Relaxed structures: Ti2VMoN2

A uniaxial stress strained Ti2VMoN2 along [010]. Positive strain is tensile. Indices refer to the conventional cell of the ordered crystal (Imm2). On the tetragonal axes of the simpler crystal in which V and Mo aren't told apart, [010] is of the type <100>. The atoms and the rest of the lattice relaxed, so that the only stress is the imposed one.

Ti2VMoN2 (Imm2), relaxed in LDA (CP2K):
{"group": "Imm2", "cell": {"a": 3.987, "b": 4.168, "c": 8.253}, "sites": [["Mo", "2b", 0, 0.5, 0.006], ["N", "2a", 0, 0, 0.0011], ["N", "2b", 0, 0.5, 0.2532], ["Ti", "2a", 0, 0, 0.2461], ["Ti", "2a", 0, 0, 0.7598], ["V", "2b", 0, 0.5, 0.4838]]}

Ti2VMoN2 (Imm2), -1% uniaxial strain along [010], relaxed in r2SCAN (VASP):
{"group": "Imm2", "cell": {"a": 4.039, "b": 4.211, "c": 8.384}, "sites": [["Mo", "2b", 0, 0.5, 0.0044], ["N", "2a", 0, 0, 0.0016], ["N", "2b", 0, 0.5, 0.2522], ["Ti", "2a", 0, 0, 0.2472], ["Ti", "2a", 0, 0, 0.7607], ["V", "2b", 0, 0.5, 0.4838]]}

Ti2VMoN2 (Imm2), -1% uniaxial strain along [010], relaxed in PBEsol (VASP):
{"group": "Imm2", "cell": {"a": 4.029, "b": 4.149, "c": 8.369}, "sites": [["Mo", "2b", 0, 0.5, 0.009], ["N", "2a", 0, 0, 0.0004], ["N", "2b", 0, 0.5, 0.2534], ["Ti", "2a", 0, 0, 0.2438], ["Ti", "2a", 0, 0, 0.7607], ["V", "2b", 0, 0.5, 0.4828]]}

Ti2VMoN2 (Imm2), -1% uniaxial strain along [010], relaxed in LDA (CP2K):
{"group": "Imm2", "cell": {"a": 3.997, "b": 4.127, "c": 8.29}, "sites": [["Mo", "2b", 0, 0.5, 0.0077], ["N", "2a", 0, 0, 0.0005], ["N", "2b", 0, 0.5, 0.2539], ["Ti", "2a", 0, 0, 0.2444], ["Ti", "2a", 0, 0, 0.7599], ["V", "2b", 0, 0.5, 0.4836]]}

Ti2VMoN2 (Imm2), +1% uniaxial strain along [010], relaxed in r2SCAN (VASP):
{"group": "Imm2", "cell": {"a": 4.025, "b": 4.296, "c": 8.307}, "sites": [["Mo", "2b", 0, 0.5, 0.0011], ["N", "2a", 0, 0, 0.0027], ["N", "2b", 0, 0.5, 0.2511], ["Ti", "2a", 0, 0, 0.2503], ["Ti", "2a", 0, 0, 0.7603], ["V", "2b", 0, 0.5, 0.4846]]}

Ti2VMoN2 (Imm2), +1% uniaxial strain along [010], relaxed in PBEsol (VASP):
{"group": "Imm2", "cell": {"a": 4.013, "b": 4.233, "c": 8.294}, "sites": [["Mo", "2b", 0, 0.5, 0.0058], ["N", "2a", 0, 0, 0.0015], ["N", "2b", 0, 0.5, 0.2521], ["Ti", "2a", 0, 0, 0.247], ["Ti", "2a", 0, 0, 0.7602], ["V", "2b", 0, 0.5, 0.4834]]}

Ti2VMoN2 (Imm2), +1% uniaxial strain along [010], relaxed in LDA (CP2K):
{"group": "Imm2", "cell": {"a": 3.979, "b": 4.21, "c": 8.216}, "sites": [["Mo", "2b", 0, 0.5, 0.0044], ["N", "2a", 0, 0, 0.0016], ["N", "2b", 0, 0.5, 0.2526], ["Ti", "2a", 0, 0, 0.2476], ["Ti", "2a", 0, 0, 0.7596], ["V", "2b", 0, 0.5, 0.4841]]}

Ti2VMoN2 (Imm2), +2% uniaxial strain along [010], relaxed in r2SCAN (VASP):
{"group": "Imm2", "cell": {"a": 4.021, "b": 4.339, "c": 8.272}, "sites": [["Mo", "2b", 0, 0.5, 0.9998], ["N", "2a", 0, 0, 0.0031], ["N", "2b", 0, 0.5, 0.2507], ["Ti", "2a", 0, 0, 0.2515], ["Ti", "2a", 0, 0, 0.7601], ["V", "2b", 0, 0.5, 0.4849]]}

Ti2VMoN2 (Imm2), +2% uniaxial strain along [010], relaxed in PBEsol (VASP):
{"group": "Imm2", "cell": {"a": 4.007, "b": 4.274, "c": 8.258}, "sites": [["Mo", "2b", 0, 0.5, 0.0045], ["N", "2a", 0, 0, 0.0019], ["N", "2b", 0, 0.5, 0.2517], ["Ti", "2a", 0, 0, 0.2483], ["Ti", "2a", 0, 0, 0.7599], ["V", "2b", 0, 0.5, 0.4837]]}

Ti2VMoN2 (Imm2), +2% uniaxial strain along [010], relaxed in LDA (CP2K):
{"group": "Imm2", "cell": {"a": 3.973, "b": 4.252, "c": 8.18}, "sites": [["Mo", "2b", 0, 0.5, 0.003], ["N", "2a", 0, 0, 0.0021], ["N", "2b", 0, 0.5, 0.2521], ["Ti", "2a", 0, 0, 0.249], ["Ti", "2a", 0, 0, 0.7593], ["V", "2b", 0, 0.5, 0.4845]]}

Ti2VMoN2 (Imm2), +2% uniaxial strain along [010], other dimensions held, relaxed in r2SCAN (VASP):
{"group": "Imm2", "cell": {"a": 4.031, "b": 4.339, "c": 8.344}, "sites": [["Mo", "2b", 0, 0.5, 0.0013], ["N", "2a", 0, 0, 0.0028], ["N", "2b", 0, 0.5, 0.2508], ["Ti", "2a", 0, 0, 0.2499], ["Ti", "2a", 0, 0, 0.7616], ["V", "2b", 0, 0.5, 0.4835]]}

Ti2VMoN2 (Imm2), +2% uniaxial strain along [010], other dimensions held, relaxed in PBEsol (VASP):
{"group": "Imm2", "cell": {"a": 4.02, "b": 4.274, "c": 8.331}, "sites": [["Mo", "2b", 0, 0.5, 0.0063], ["N", "2a", 0, 0, 0.0017], ["N", "2b", 0, 0.5, 0.2519], ["Ti", "2a", 0, 0, 0.2465], ["Ti", "2a", 0, 0, 0.7614], ["V", "2b", 0, 0.5, 0.4823]]}

Ti2VMoN2 (Imm2), +2% uniaxial strain along [010], other dimensions held, relaxed in LDA (CP2K):
{"group": "Imm2", "cell": {"a": 3.987, "b": 4.252, "c": 8.253}, "sites": [["Mo", "2b", 0, 0.5, 0.0048], ["N", "2a", 0, 0, 0.0019], ["N", "2b", 0, 0.5, 0.2523], ["Ti", "2a", 0, 0, 0.2472], ["Ti", "2a", 0, 0, 0.7608], ["V", "2b", 0, 0.5, 0.483]]}
